Tetragonal MgHfGa6 from first principles

This crystal was built from MgZrGa6 (P4/mmm) by replacing Zr by Hf.

We optimised the atoms and lattice with plane-wave r2SCAN, keeping the symmetry. For comparison we relaxed it with PBEsol and the machine-learned potential MACE-MPA-0.

Computing times, on virtual CPUs of a shared AMD EPYC server
Method | k-points | One run
r2SCAN | 7×7×10 | 77 s on 1 CPU
PBEsol | 7×7×10 | 38 s on 1 CPU
r2SCAN+D3(BJ) | 7×7×10 | 42 s on 1 CPU
HSE06 | 6×6×8 | 67 s on 6 CPUs
MACE-MPA-0 | n/a | under 1 s on 1 CPU
One run is the wall time to compute the 8-atom cell from scratch, at fixed geometry with those k-points, plus any analysis of its bands, orbitals and charges, which differs between methods.

The resistivity is only the part that phonons cause in a perfect, ordered crystal, by the Boltzmann equation with harmonic phonons and no thermal expansion. In tests, half of 74 compounds measured 1.1 to 2 times r2SCAN's value, or 1.2 to 2.1 times PBEsol's, in part from their defects. A quarter measured more, carbides often several times as much, and a few about a third less than was computed. Spin-orbit coupling is left out, and can matter with Hf: in tests with Ta, W, Re, Ir and Pt, leaving it out put the resistivity 4 to 36% low. The mean over directions is the inverse of the mean conductivity, and is near a polycrystal's value.

The crystal is tetragonal, P4/mmm (No. 123), with a = 5.833 Å, c = 4.002 Å. Its sites are Mg 1a (0, 0, 0); Ga 2f (0, 1/2, 0), 4k (0.247, 0.247, 1/2); Hf 1c (1/2, 1/2, 0).

Formation energy (eV/atom): r2SCAN gives −0.195, PBEsol gives −0.239, MACE-MPA-0 gives −0.211
Volume per atom (Å³): r2SCAN gives 17.02, PBEsol gives 16.87, MACE-MPA-0 gives 17.62
Resistivity from phonons at 300 K (mean over directions), in μΩ cm: r2SCAN gives 19.6, PBEsol gives 19.5
Bulk modulus (GPa): PBEsol gives 82, MACE-MPA-0 gives 76

It has no band gap in r2SCAN, and the states at the Fermi level are mainly Ga p, Hf d and Ga s. It has none in HSE06 either.

At 0 K, r2SCAN finds no imaginary vibration in a supercell of 96 atoms.